Computed properties of Zr2CoGe2 (C2/m)

The starting structure is a calculated one, made by putting other elements into a structure from the Materials Project or the Crystallography Open Database and relaxing it with the learned potential PET-OMat.

The geometry is from r2SCAN (VASP, 500 eV cutoff) under symmetry constraints. Values from PBEsol (GPAW) and the machine-learned potential MACE-MPA-0 follow a separate relaxation.

Computing times, on virtual CPUs of a shared AMD EPYC server
Method | k-points | One run
r2SCAN (VASP) | 9×9×4 | not given
r2SCAN (GPAW) | 9×9×4 | 10 min on 8 CPUs
PBEsol (GPAW) | 9×9×4 | 3.7 min on 8 CPUs
OFR2 (VASP) | 9×9×4 | not given
MACE-MPA-0 | n/a | under 1 s on 1 CPU
One run is the wall time to compute the 10-atom cell from scratch, at fixed geometry with those k-points, plus any analysis of its bands, orbitals and charges, which differs between methods.

The properties listed below are for a state with no moment on Co. The density of states is a broadened average over interpolated bands, and can be 20% or more from the value at the Fermi level itself.

{"space_group": "C2/m (No. 12)", "abc_angstrom": [9.886, 3.962, 9.645], "angles": [90, 117.47, 90], "sites": [["Co", "4i", 0.2819, 0, 0.1522], ["Ge", "4i", 0.6526, 0, 0.0638], ["Ge", "4i", 0.5238, 0, 0.3779], ["Zr", "4i", 0.002, 0, 0.1734], ["Zr", "4i", 0.1861, 0, 0.6067]]}

Method | Formation energy (eV/atom) | Volume per atom (Å³) | Bulk modulus (GPa) | Density of states at E_F (states/eV per atom)
r2SCAN | −0.758 | 16.76 | n/a | 0.60
PBEsol | −0.831 | 16.43 | n/a | 0.61
MACE-MPA-0 | −0.746 | 17.03 | 141 | n/a

It has no band gap in r2SCAN, and the states at the Fermi level are mainly Co d and Zr d.

At 0 K, MACE-MPA-0 finds no imaginary vibration in a supercell of 40 atoms.